Crystal record: Mn4Co3Al (Immm)

Mn4Co3Al was modelled from Mn4Fe3Al (Immm) by replacing Fe by Co.

Structure relaxed by PBEsol in the program Quantum ESPRESSO.

Computing times, on virtual CPUs of a shared Intel Xeon server
Method | k-points | One run
PBEsol (Quantum ESPRESSO) | 10×10×10 | 6.4 min on 16 CPUs
PBEsol+DMFT (w2dynamics) | 10×10×10 | not given
One run is the wall time to compute the 8-atom cell from scratch, at fixed geometry with those k-points, plus any analysis of its bands, orbitals and charges, which differs between methods. DMFT's k-points and times are for primitive cells, which can have fewer atoms, and one run covers its bands and all the iterations of its loop.

The formation energy's elemental references include antiferromagnetic fcc Mn. The density of states is a broadened average over interpolated bands, and can be 20% or more from the value at the Fermi level itself. Bulk Mn4Co3Al was computed with parallel spins. At its relaxed geometry under PBEsol, one antiparallel start ends about 140 meV per magnetic atom higher, and no other order was tried.

The crystal is orthorhombic (Immm). Its primitive cell in JSON:
{"lattice_angstrom": [[-3.9341, 0.0, 0.0], [0.0, 3.9464, 0.0], [1.967, -1.9732, -5.5982]], "species": ["Al", "Mn", "Mn", "Mn", "Mn", "Co", "Co", "Co"], "fractional": [[0.5, 0.5, 0.0], [0.749, 0.749, 0.498], [0.251, 0.251, 0.502], [0.1354, 0.6354, 0.2709], [0.8646, 0.3646, 0.7291], [0.0, 0.0, 0.0], [0.3753, 0.8753, 0.7506], [0.6247, 0.1247, 0.2494]]}

Method | Formation energy (eV/atom) | Spin moment per atom (μB) | Volume per atom (Å³) | Density of states at E_F (states/eV per atom)
PBEsol | −0.017 | 0.91 | 10.86 | 1.44

It has no band gap in PBEsol, and the states at the Fermi level are mainly Mn d and Co d. The machine-learned potential MACE-MPA-0 has no result, as it relaxes the crystal to another structure. Dynamical mean-field theory (PBEsol+DMFT in w2dynamics; U = 7.3 eV and J = 0.88 eV on Co d; U = 6 eV and J = 0.76 eV on Mn d) describes the paramagnet at 600 K. Such results depend on U and J. The paramagnet is a metal whose quasiparticles are damped, so its mass enhancement is rough. It has a mass enhancement of 3.1 and unscreened d moments of up to 1.3 μB.